Cu4S3Se (P-4m2)

Cu4S3Se was modelled from Zn4S3Se (P-4m2; itself made from ZnS by substitution) by replacing Zn by Cu.

PBEsol: plane-wave DFT (VASP), gave the structure
MACE-MPA-0: machine-learned potential, relaxed for itself

Computing times, on virtual CPUs of a shared Intel Xeon server
Method | k-points | One run
PBEsol (VASP) | 10×10×4 | 3.4 min on 1 CPU
HSE06 (VASP) | 5×5×2 | 4.4 min on 16 CPUs
MACE-MPA-0 | n/a | under 1 s on 1 CPU
One run is the wall time to compute the 8-atom cell from scratch, at fixed geometry with those k-points, plus any analysis of its bands, orbitals and charges, which differs between methods.

The formation energy's elemental references include the S8 molecule. The density of states is a broadened average over interpolated bands, and can be 20% or more from the value at the Fermi level itself.

The crystal is tetragonal (P-4m2). Its primitive cell in POSCAR format:
Cu4S3Se
1.0
3.67 0 0
0 3.67 0
0 0 10.418
S Cu Se
3 4 1
Direct
0.5 0.5 0.5
0 0 0.742
0 0 0.258
0 0.5 0.1404
0.5 0 0.3794
0 0.5 0.6206
0.5 0 0.8596
0.5 0.5 0

At 0 K, PBEsol finds no imaginary vibration at the zone centre.

Property | PBEsol | MACE-MPA-0
Formation energy (eV/atom) | −0.194 | −0.187
Volume per atom (Å³) | 17.54 | 18.74
Bulk modulus (GPa) | 93 | 73
Density of states at E_F (states/eV per atom) | 0.79 | n/a
Shear modulus (GPa) | 14 | 21
Debye temperature from elasticity (K) | 219 | 268
Highest phonon at Γ (cm⁻¹) | 322 | 276

It has no band gap in PBEsol, and the states at the Fermi level are mainly Cu d and S p.